Crystal record: LuGaGe (Imma)

This crystal was derived from LuAlSn (Imma; itself made from LuAl2 by substitution) by replacing Al by Ga, then replacing Sn by Ge.

The geometry is from PBE (GPAW, 550 eV cutoff) under symmetry constraints. Values from the machine-learned potential MACE-MPA-0 follow a separate relaxation.

Computing times, on virtual CPUs of a shared server
Method | k-points | One run
PBE (GPAW) | 9×9×9 | 5.4 min on 2 CPUs
MACE-MPA-0 | n/a | under 1 s on 1 CPU
One run is the wall time to compute the 6-atom cell from scratch, at fixed geometry with those k-points, plus any analysis of its bands, orbitals and charges, which differs between methods.

A machine-learned potential finds that this structure, once disturbed, distorts and gains at least 108 meV per atom. The density of states is a broadened average over interpolated bands, and can be 20% or more from the value at the Fermi level itself.

The crystal is orthorhombic (Imma). Its primitive cell in fractional coordinates:
a, b, c = 5.533, 5.533, 5.533 Å; α, β, γ = 123.36°, 117.31°, 89.5°
Ga 0.5 0.5 0.5
Ga 0.5 0 0
Ge 0.5 0.5 0
Ge 0 0.5 0.5
Lu 0.8604 0.1104 0.75
Lu 0.1396 0.8896 0.25

Formation energy (eV/atom): PBE gives −0.380, MACE-MPA-0 gives −0.379
Volume per atom (Å³): PBE gives 19.79, MACE-MPA-0 gives 19.68
Bulk modulus (GPa): MACE-MPA-0 gives 64
Density of states at E_F (states/eV per atom): PBE gives 0.40

It has no band gap in PBE.

At 0 K, MACE-MPA-0 finds a vibration that is very soft or unstable.